Relaxed structures: InGa3Al2P6

Films of InGa3Al2P6 with (100) faces were cut to different thicknesses. Each has the bulk's composition, and bare surfaces. Indices refer to the conventional cell of the ordered crystal (C2). On the tetragonal axes of the simpler crystal in which Al and In aren't told apart, (100) is of the type {112}. The in-plane lattice was held at the bulk's, and all atoms relaxed.

InGa3Al2P6 (C2), relaxed in HSE06:
{"group": "C2", "cell": {"a": 12.391, "b": 5.538, "c": 7.837, "beta": 108.5}, "sites": [["Al", "4c", 0.1687, 0.5006, 0.8379], ["Ga", "2a", 0, 0.0019, 0], ["Ga", "4c", 0.1669, 0.4992, 0.3294], ["In", "2b", 0, 0.9987, 0.5], ["P", "4c", 0.0015, 0.2634, 0.7618], ["P", "4c", 0.1668, 0.7531, 0.0822], ["P", "4c", 0.1748, 0.7334, 0.588]]}

InGa3Al2P6 (C2), relaxed in r2SCAN+D3(BJ)-ATM:
{"group": "C2", "cell": {"a": 12.34, "b": 5.513, "c": 7.804, "beta": 108.52}, "sites": [["Al", "4c", 0.1687, 0.5006, 0.8379], ["Ga", "2a", 0, 0.0017, 0], ["Ga", "4c", 0.1669, 0.4993, 0.3293], ["In", "2b", 0, 0.9987, 0.5], ["P", "4c", 0.0014, 0.2636, 0.7623], ["P", "4c", 0.1666, 0.7532, 0.0823], ["P", "4c", 0.1752, 0.7331, 0.5878]]}

The (100) surface of InGa3Al2P6 (C2), 5.9 Å film, relaxed in HSE06:
12
Lattice="5.5372 0 0 0 7.8439 0 0 0 17.0986" pbc="T T F"
P 1.251 1.953 6.283
P 1.424 5.878 6.428
Ga 0.214 3.938 6.92
Al 0.208 7.814 6.924
In 2.535 1.949 8.549
Ga 2.572 5.871 8.549
P 4.04 7.75 8.541
P 4.04 3.992 8.557
Al 0.208 3.928 10.174
Ga 0.214 7.803 10.178
P 1.424 5.863 10.671
P 1.251 1.945 10.815

The (100) surface of InGa3Al2P6 (C2), 5.9 Å film, relaxed in PBEsol:
12
Lattice="5.5172 0 0 0 7.8127 0 0 0 17.0986" pbc="T T F"
P 1.255 1.953 6.268
P 1.436 5.848 6.425
Ga 0.217 3.922 6.938
Al 0.215 7.785 6.941
In 2.498 1.941 8.549
Ga 2.541 5.847 8.549
P 4.013 7.716 8.545
P 4.013 3.978 8.553
Al 0.215 3.91 10.157
Ga 0.217 7.773 10.16
P 1.436 5.847 10.674
P 1.255 1.929 10.83

The (100) surface of InGa3Al2P6 (C2), 5.9 Å film, relaxed in r2SCAN:
12
Lattice="5.5341 0 0 0 7.8314 0 0 0 17.0986" pbc="T T F"
P 1.245 1.954 6.279
P 1.427 5.864 6.431
Ga 0.215 3.933 6.922
Al 0.207 7.8 6.918
In 2.529 1.946 8.549
Ga 2.573 5.861 8.549
P 4.041 7.734 8.541
P 4.041 3.988 8.558
Al 0.207 3.923 10.18
Ga 0.215 7.79 10.176
P 1.427 5.859 10.667
P 1.245 1.937 10.82

The (100) surface of InGa3Al2P6 (C2), 5.9 Å film, relaxed in r2SCAN+D3(BJ)-ATM:
12
Lattice="5.5143 0 0 0 7.8037 0 0 0 17.0986" pbc="T T F"
P 1.244 1.948 6.276
P 1.427 5.843 6.43
Ga 0.212 3.919 6.922
Al 0.204 7.772 6.918
In 2.514 1.939 8.549
Ga 2.56 5.841 8.549
P 4.026 7.707 8.541
P 4.026 3.974 8.557
Al 0.204 3.909 10.181
Ga 0.212 7.762 10.177
P 1.427 5.838 10.668
P 1.244 1.93 10.822

The (100) surface of InGa3Al2P6 (C2), 11.7 Å film, relaxed in HSE06:
24
Lattice="5.5372 0 0 0 7.8439 0 0 0 22.9549" pbc="T T F"
P 1.271 1.952 6.249
P 1.496 5.871 6.427
Ga 0.299 3.944 6.986
Al 0.306 7.803 6.985
In 2.665 1.943 8.396
Ga 2.686 5.871 8.489
P 4.125 3.991 8.576
P 4.132 7.743 8.56
P 1.238 1.948 10.534
Al 5.459 3.923 10.548
P 1.32 5.857 10.483
Ga 5.457 7.805 10.553
Ga 2.689 1.963 12.401
Al 2.69 5.845 12.406
P 4.006 7.82 12.421
P 4.088 3.911 12.472
P 1.364 2.025 14.395
P 1.356 5.778 14.378
Ga 5.454 3.897 14.465
In 5.434 7.825 14.559
Al 3.075 1.966 15.97
Ga 3.068 5.825 15.969
P 4.265 3.897 16.528
P 4.04 7.816 16.705

The (100) surface of InGa3Al2P6 (C2), 11.7 Å film, relaxed in PBEsol:
24
Lattice="5.5172 0 0 0 7.8127 0 0 0 22.9549" pbc="T T F"
P 1.274 1.954 6.246
P 1.512 5.844 6.432
Ga 0.308 3.932 7.013
Al 0.318 7.774 7.011
In 2.647 1.938 8.401
Ga 2.667 5.85 8.502
P 4.104 3.98 8.582
P 4.111 7.712 8.575
P 1.231 1.937 10.534
P 1.307 5.839 10.481
Al 5.433 3.907 10.551
Ga 5.432 7.777 10.558
Ga 2.673 1.953 12.397
Al 2.674 5.823 12.404
P 3.99 7.793 12.42
P 4.066 3.891 12.474
P 1.352 2.017 14.379
P 1.345 5.75 14.373
Ga 5.426 3.879 14.453
In 5.405 7.792 14.554
Al 3.077 1.956 15.943
Ga 3.067 5.797 15.942
P 4.271 3.885 16.523
P 4.033 7.775 16.709

The (100) surface of InGa3Al2P6 (C2), 11.7 Å film, relaxed in r2SCAN:
24
Lattice="5.5341 0 0 0 7.8314 0 0 0 22.9549" pbc="T T F"
P 1.266 1.954 6.249
P 1.502 5.859 6.436
Ga 0.301 3.94 6.988
Al 0.305 7.79 6.98
In 2.661 1.941 8.397
Ga 2.685 5.863 8.497
P 4.124 3.988 8.573
P 4.133 7.729 8.561
P 1.236 1.943 10.54
Al 5.454 3.917 10.547
P 1.317 5.849 10.485
Ga 5.453 7.793 10.552
Ga 2.686 1.959 12.402
Al 2.687 5.836 12.408
P 4.003 7.809 12.415
P 4.085 3.903 12.47
P 1.366 2.024 14.394
P 1.357 5.764 14.382
Ga 5.453 3.89 14.458
In 5.428 7.812 14.557
Al 3.072 1.963 15.974
Ga 3.068 5.813 15.966
P 4.269 3.894 16.519
P 4.033 7.798 16.706

The (100) surface of InGa3Al2P6 (C2), 11.7 Å film, relaxed in r2SCAN+D3(BJ)-ATM:
24
Lattice="5.5143 0 0 0 7.8037 0 0 0 22.9549" pbc="T T F"
P 1.263 1.948 6.253
P 1.502 5.838 6.442
Ga 0.299 3.926 6.997
Al 0.303 7.762 6.989
In 2.649 1.934 8.404
Ga 2.674 5.843 8.505
P 4.109 3.974 8.582
P 4.118 7.701 8.571
P 1.231 1.936 10.542
P 1.312 5.829 10.487
Al 5.434 3.903 10.551
Ga 5.434 7.766 10.557
Ga 2.677 1.952 12.398
Al 2.677 5.815 12.404
P 3.988 7.782 12.413
P 4.069 3.889 12.468
P 1.361 2.017 14.384
Ga 5.431 3.875 14.45
P 1.352 5.744 14.372
In 5.406 7.784 14.551
Al 3.061 1.957 15.966
Ga 3.056 5.792 15.957
P 4.259 3.88 16.512
P 4.02 7.77 16.701

The (100) surface of InGa3Al2P6 (C2), 17.6 Å film, relaxed in HSE06:
36
Lattice="5.5372 0 0 0 7.8439 0 0 0 28.8113" pbc="T T F"
P 1.302 1.953 6.244
P 1.525 5.867 6.423
Ga 0.324 3.941 6.977
Al 0.334 7.801 6.966
In 2.688 1.942 8.398
Ga 2.71 5.868 8.489
P 4.157 7.741 8.535
P 4.15 3.989 8.568
P 1.266 1.948 10.539
Al 5.488 3.921 10.533
P 1.347 5.854 10.488
Ga 5.485 7.804 10.521
Ga 2.709 1.973 12.424
Al 2.715 5.832 12.424
P 4.004 7.819 12.362
P 4.115 3.909 12.454
P 1.409 2.024 14.413
Ga 5.498 3.897 14.406
P 1.409 5.771 14.398
In 5.483 7.819 14.406
Al 2.715 1.963 16.387
P 4.115 3.886 16.357
Ga 2.709 5.822 16.387
P 4.004 7.82 16.449
P 1.347 1.941 18.323
Al 5.488 3.874 18.279
P 1.266 5.847 18.272
Ga 5.485 7.835 18.291
P 4.15 3.806 20.243
P 4.157 0.054 20.276
Ga 2.71 1.927 20.322
In 2.688 5.853 20.414
Ga 0.324 3.853 21.834
Al 0.334 7.838 21.845
P 1.525 1.928 22.388
P 1.302 5.842 22.567

The (100) surface of InGa3Al2P6 (C2), 17.6 Å film, relaxed in PBEsol:
36
Lattice="5.5172 0 0 0 7.8127 0 0 0 28.8113" pbc="T T F"
P 1.308 1.955 6.25
P 1.544 5.839 6.438
Ga 0.334 3.929 7.014
Al 0.348 7.771 7.001
In 2.67 1.936 8.412
Ga 2.693 5.847 8.513
P 4.129 3.977 8.582
P 4.138 7.71 8.557
Al 5.465 3.905 10.543
P 1.337 5.836 10.496
Ga 5.461 7.776 10.533
P 1.262 1.936 10.551
Ga 2.696 1.966 12.429
Al 2.7 5.81 12.431
P 3.986 7.793 12.367
P 4.097 3.89 12.465
P 1.399 2.018 14.408
Ga 5.473 3.882 14.406
P 1.399 5.746 14.403
In 5.459 7.788 14.406
P 4.097 3.874 16.346
Al 2.7 1.954 16.38
Ga 2.696 5.798 16.382
P 3.986 7.783 16.444
P 1.337 1.928 18.315
Al 5.465 3.859 18.268
P 1.262 5.828 18.26
Ga 5.461 7.801 18.279
P 4.129 3.787 20.229
P 4.138 0.054 20.254
Ga 2.693 1.917 20.298
In 2.67 5.828 20.399
Ga 0.334 3.835 21.797
Al 0.348 7.806 21.81
P 1.544 1.925 22.373
P 1.308 5.809 22.561

The (100) surface of InGa3Al2P6 (C2), 17.6 Å film, relaxed in r2SCAN:
36
Lattice="5.5341 0 0 0 7.8314 0 0 0 28.8113" pbc="T T F"
P 1.297 1.955 6.245
P 1.531 5.855 6.434
Ga 0.326 3.937 6.983
Al 0.334 7.788 6.965
In 2.684 1.94 8.401
Ga 2.71 5.861 8.498
P 4.158 7.727 8.538
P 4.149 3.986 8.568
P 1.264 1.944 10.547
Al 5.484 3.915 10.535
P 1.346 5.847 10.491
Ga 5.481 7.793 10.523
Ga 2.707 1.971 12.426
Al 2.712 5.824 12.426
P 4 7.809 12.359
P 4.112 3.901 12.457
P 1.408 2.024 14.411
Ga 5.494 3.891 14.406
P 1.408 5.759 14.4
In 5.478 7.807 14.406
Al 2.712 1.959 16.385
P 4.112 3.881 16.354
Ga 2.707 5.812 16.385
P 4 7.805 16.452
P 1.346 1.936 18.32
Al 5.484 3.868 18.276
P 1.264 5.839 18.264
Ga 5.481 7.821 18.289
P 4.149 3.796 20.244
P 4.158 0.055 20.273
Ga 2.71 1.922 20.313
In 2.684 5.843 20.41
Ga 0.326 3.845 21.828
Al 0.334 7.826 21.846
P 1.531 1.928 22.378
P 1.297 5.827 22.566

The (100) surface of InGa3Al2P6 (C2), 17.6 Å film, relaxed in r2SCAN+D3(BJ)-ATM:
36
Lattice="5.5143 0 0 0 7.8037 0 0 0 28.8113" pbc="T T F"
P 1.295 1.949 6.26
P 1.531 5.834 6.45
Ga 0.324 3.924 7.001
Al 0.332 7.76 6.982
In 2.672 1.933 8.417
Ga 2.698 5.84 8.517
P 4.134 3.973 8.586
P 4.144 7.7 8.557
Al 5.464 3.901 10.547
P 1.34 5.827 10.503
Ga 5.461 7.766 10.536
P 1.26 1.936 10.559
Ga 2.697 1.964 12.432
Al 2.702 5.803 12.433
P 3.985 7.782 12.365
P 4.098 3.888 12.464
P 1.403 2.017 14.41
Ga 5.473 3.878 14.406
P 1.403 5.738 14.401
In 5.458 7.779 14.406
P 4.098 3.867 16.347
Al 2.702 1.952 16.378
Ga 2.697 5.791 16.379
P 3.985 7.777 16.446
P 1.34 1.928 18.308
Al 5.464 3.854 18.264
P 1.26 5.819 18.252
Ga 5.461 7.793 18.275
P 4.134 3.783 20.225
P 4.144 0.056 20.254
Ga 2.698 1.915 20.294
In 2.672 5.822 20.394
Ga 0.324 3.831 21.81
Al 0.332 7.799 21.829
P 1.531 1.921 22.361
P 1.295 5.806 22.551
